Relaxed structures: Sc2Se3

Films of Sc2Se3 with (010) faces were cut to different thicknesses. Each has the bulk's composition, and bare surfaces. The in-plane lattice was held at the bulk's, and all atoms relaxed.

Sc2Se3 (Pnma), relaxed in PBE (Quantum ESPRESSO):
{"group": "Pnma", "cell": {"a": 10.612, "b": 3.791, "c": 10.6}, "sites": [["Sc", "4c", 0.0177, 0.75, 0.6881], ["Sc", "4c", 0.1945, 0.75, 0.9989], ["Se", "4c", 0.0432, 0.25, 0.8743], ["Se", "4c", 0.1168, 0.75, 0.4445], ["Se", "4c", 0.2229, 0.25, 0.1897]]}

The (010) surface of Sc2Se3 (Pnma), 3.8 Å film, relaxed in PBE (Quantum ESPRESSO):
20
Lattice="10.6007 0 0 0 10.612 0 0 0 14.8937" pbc="T T F"
Se 10.577 4.301 5.919
Se 5.324 9.607 5.919
Se 6.435 5.137 6.035
Se 9.466 10.443 6.035
Se 2.911 2.636 6.617
Se 2.39 7.942 6.617
Sc 10.52 1.9 7.191
Sc 5.381 7.206 7.191
Sc 3.413 0.168 7.419
Sc 1.887 5.474 7.419
Sc 8.713 5.138 7.475
Sc 7.188 10.444 7.475
Sc 5.22 3.406 7.702
Sc 0.08 8.712 7.702
Se 8.211 2.67 8.277
Se 7.69 7.976 8.277
Se 1.135 0.169 8.859
Se 4.166 5.475 8.859
Se 5.276 1.005 8.975
Se 0.024 6.311 8.975

The (010) surface of Sc2Se3 (Pnma), 5.7 Å film, relaxed in PBE (Quantum ESPRESSO):
30
Lattice="10.6007 0 0 0 10.612 0 0 0 16.7873" pbc="T T F"
Se 3.641 2.441 5.223
Se 1.659 7.747 5.223
Se 9.019 0.28 6.408
Se 6.882 5.586 6.408
Sc 3.505 0.125 6.468
Se 10.457 3.794 6.526
Sc 1.795 5.431 6.468
Se 5.444 9.1 6.526
Sc 5.425 3.485 6.742
Sc 10.476 8.791 6.742
Se 4.681 1.394 8.394
Sc 10.059 1.832 8.394
Se 7.448 2.716 8.394
Se 3.824 5.111 8.394
Sc 8.814 5.172 8.394
Se 0.619 6.7 8.394
Sc 5.842 7.138 8.394
Se 8.454 8.022 8.394
Se 1.476 10.417 8.394
Sc 7.087 10.478 8.394
Sc 5.425 3.485 10.045
Sc 10.476 8.791 10.045
Sc 3.505 0.125 10.32
Se 10.457 3.794 10.262
Sc 1.795 5.431 10.32
Se 5.444 9.1 10.262
Se 9.019 0.28 10.379
Se 6.882 5.586 10.379
Se 3.641 2.441 11.565
Se 1.659 7.747 11.565

The (010) surface of Sc2Se3 (Pnma), 7.6 Å film, relaxed in PBE (Quantum ESPRESSO):
40
Lattice="10.6007 0 0 0 10.612 0 0 0 18.681" pbc="T T F"
Se 10.247 0.326 5.827
Se 10.558 5.093 5.846
Se 5.654 5.632 5.827
Se 5.343 10.399 5.846
Se 7.789 2.888 6.678
Se 8.112 8.194 6.678
Se 2.844 2.77 6.829
Se 2.456 8.076 6.829
Sc 7.799 0.259 6.882
Sc 10.538 2.714 6.901
Sc 8.102 5.565 6.882
Sc 5.363 8.02 6.901
Sc 5.165 3.829 7.723
Sc 0.135 9.135 7.723
Sc 3.72 0.438 7.818
Sc 1.58 5.744 7.818
Se 8.945 0.01 9.284
Se 5.514 1.682 9.309
Se 6.956 5.316 9.284
Se 10.387 6.988 9.309
Se 0.213 3.624 9.372
Se 3.645 5.296 9.397
Se 5.087 8.93 9.372
Se 1.656 10.602 9.397
Sc 9.021 4.868 10.863
Sc 6.88 10.174 10.863
Sc 10.466 1.477 10.958
Sc 5.436 6.783 10.958
Sc 5.238 2.592 11.78
Sc 2.498 5.047 11.799
Sc 0.063 7.898 11.78
Sc 2.802 10.353 11.799
Se 8.144 2.536 11.852
Se 7.757 7.842 11.852
Se 2.489 2.418 12.003
Se 2.812 7.724 12.003
Se 5.258 0.213 12.835
Se 0.042 5.518 12.835
Se 4.946 4.98 12.854
Se 0.354 10.286 12.854
